Relaxed structures: Zr4N

The outermost plane of Zr on both faces of a (110) film of Zr4N was replaced by Ti, Sn or Hf. The film has 20 atoms in its cell. They relaxed, at the in-plane lattice that an earlier step gave it.

A (110) film of Zr4N, about 11 Å thick, relaxed in PBEsol:
20
Lattice="5.194 0 0 0 6.497 0 0 0 23.3065" pbc="T T F"
Zr 1.029 0.485 6.841
Zr 1.575 3.545 6.846
N 2.606 1.724 7.369
Zr 3.64 6.401 8.24
Zr 4.121 3.008 8.304
Zr 1.491 1.861 9.427
Zr 1.137 5.031 9.402
N 0.001 3.223 10.263
Zr 4.058 1.398 11.021
Zr 3.715 4.565 11.13
Zr 1.118 3.312 12.177
Zr 1.461 6.478 12.286
N 2.598 4.654 13.044
Zr 3.734 2.846 13.904
Zr 4.088 6.016 13.879
Zr 1.524 4.869 15.003
Zr 1.043 1.476 15.066
N 0.009 6.153 15.937
Zr 3.626 0.895 16.466
Zr 4.172 4.332 16.46

A (110) film of Zr4N, about 11 Å thick, relaxed in r2SCAN:
20
Lattice="5.194 0 0 0 6.497 0 0 0 23.3065" pbc="T T F"
Zr 1.045 0.498 6.696
Zr 1.574 3.591 6.743
N 2.594 1.739 7.269
Zr 3.66 6.419 8.188
Zr 4.102 3.042 8.259
Zr 1.464 1.855 9.339
Zr 1.156 5.027 9.35
N 5.193 3.224 10.235
Zr 4.032 1.418 11.014
Zr 3.747 4.593 11.151
Zr 1.15 3.284 12.156
Zr 1.435 6.459 12.293
N 2.596 4.653 13.071
Zr 3.753 2.849 13.957
Zr 4.061 6.022 13.967
Zr 1.505 4.835 15.047
Zr 1.063 1.457 15.119
N 5.191 6.138 16.037
Zr 3.642 0.882 16.611
Zr 4.171 4.286 16.564

A (110) film of Zr4N, about 11 Å thick, with Ti for the outermost Zr, spin-polarized, relaxed in PBEsol:
20
Lattice="5.194 0 0 0 6.497 0 0 0 22.6265" pbc="T T F"
Ti 1.199 0.324 6.617
Ti 1.456 3.215 6.623
N 2.574 1.617 7.086
Zr 3.777 6.43 7.935
Zr 4.006 3.014 8.028
Zr 1.212 4.86 8.985
Zr 1.393 1.7 9.094
N 5.187 3.186 9.932
Zr 3.982 1.465 10.759
Zr 3.782 4.636 10.809
Zr 1.185 3.241 11.818
Zr 1.385 6.412 11.867
N 2.59 4.691 12.694
Zr 3.99 6.177 13.533
Zr 3.809 3.017 13.642
Zr 1.409 4.863 14.599
Zr 1.18 1.447 14.692
N 5.171 6.26 15.541
Ti 3.796 1.055 16.01
Ti 4.053 4.662 16.003

A (110) film of Zr4N, about 11 Å thick, with Ti for the outermost Zr, spin-polarized, relaxed in r2SCAN (doubtful):
20
Lattice="5.194 0 0 0 6.497 0 0 0 22.6265" pbc="T T F"
Ti 1.255 0.155 6.468
Ti 1.466 3.271 6.486
N 2.531 1.628 6.998
Zr 3.8 6.456 7.837
Zr 3.964 3.065 7.983
Zr 1.332 1.647 8.972
Zr 1.262 4.818 8.957
N 5.181 3.172 9.893
Zr 3.944 1.496 10.755
Zr 3.833 4.673 10.846
Zr 1.236 3.204 11.78
Zr 1.347 6.381 11.872
N 2.584 4.705 12.734
Zr 3.859 3.059 13.669
Zr 3.929 6.23 13.655
Zr 1.367 4.811 14.643
Zr 1.203 1.421 14.79
N 5.128 6.249 15.629
Ti 4.063 4.606 16.141
Ti 3.852 1.225 16.158

A (110) film of Zr4N, about 11 Å thick, with Sn for the outermost Zr, relaxed in PBEsol:
20
Lattice="5.194 0 0 0 6.497 0 0 0 22.6265" pbc="T T F"
Sn 1.001 0.251 6.323
Sn 1.455 3.794 6.427
Zr 3.625 6.211 7.622
Zr 3.945 3.246 7.976
N 3.372 1.417 8.604
Zr 1.295 1.692 8.995
Zr 1.178 4.89 9.146
N 5.104 3.215 9.865
Zr 3.844 1.449 10.698
Zr 3.747 4.697 10.858
Zr 1.15 3.18 11.769
Zr 1.247 6.428 11.928
N 2.507 4.662 12.762
Zr 3.775 2.987 13.48
Zr 3.892 6.185 13.632
N 0.775 6.46 14.022
Zr 1.348 4.631 14.65
Zr 1.028 1.666 15.005
Sn 4.052 4.083 16.2
Sn 3.598 1.128 16.304

A (110) film of Zr4N, about 11 Å thick, with Sn for the outermost Zr, relaxed in r2SCAN:
20
Lattice="5.194 0 0 0 6.497 0 0 0 22.6265" pbc="T T F"
Sn 1.012 0.321 6.205
Sn 1.438 3.852 6.358
Zr 3.636 6.254 7.502
Zr 3.93 3.267 7.928
N 3.387 1.426 8.557
Zr 1.301 1.698 8.961
Zr 1.172 4.916 9.115
N 5.107 3.232 9.824
Zr 3.849 1.436 10.681
Zr 3.735 4.691 10.862
Zr 1.138 3.185 11.765
Zr 1.252 6.441 11.945
N 2.51 4.644 12.803
Zr 3.769 2.961 13.512
Zr 3.898 6.179 13.665
N 0.79 6.451 14.069
Zr 1.333 4.61 14.699
Zr 1.039 1.623 15.124
Sn 4.035 4.025 16.268
Sn 3.609 1.058 16.421

A (110) film of Zr4N, about 11 Å thick, with Hf for the outermost Zr, relaxed in PBEsol:
20
Lattice="5.194 0 0 0 6.497 0 0 0 22.6265" pbc="T T F"
Hf 1.017 0.505 6.566
Hf 1.594 3.606 6.55
N 2.576 1.778 7.002
Zr 4.155 3.017 7.944
Zr 3.611 6.413 7.867
Zr 1.53 1.905 9.109
Zr 1.117 5.074 9.085
N 0 3.232 9.921
Zr 4.085 1.372 10.644
Zr 3.688 4.544 10.78
Zr 1.091 3.333 11.846
Zr 1.488 0.008 11.982
N 2.597 4.645 12.705
Zr 3.714 2.803 13.541
Zr 4.127 5.972 13.518
Zr 1.558 4.86 14.683
Zr 1.014 1.464 14.76
N 5.173 6.099 15.624
Hf 3.614 0.875 16.061
Hf 4.191 4.271 16.076

A (110) film of Zr4N, about 11 Å thick, with Hf for the outermost Zr, relaxed in r2SCAN:
20
Lattice="5.194 0 0 0 6.497 0 0 0 22.6265" pbc="T T F"
Hf 1.038 0.514 6.429
Hf 1.587 3.65 6.45
N 2.554 1.809 6.897
Zr 3.636 6.433 7.799
Zr 4.138 3.062 7.895
Zr 1.509 1.909 9.02
Zr 1.136 5.08 9.035
N 5.193 3.236 9.891
Zr 4.059 1.39 10.629
Zr 3.717 4.571 10.803
Zr 1.12 3.306 11.824
Zr 1.462 6.487 11.997
N 2.596 4.641 12.735
Zr 3.733 2.797 13.591
Zr 4.106 5.968 13.606
Zr 1.541 4.815 14.731
Zr 1.039 1.444 14.828
N 5.151 6.068 15.729
Hf 3.635 0.865 16.197
Hf 4.184 4.227 16.176
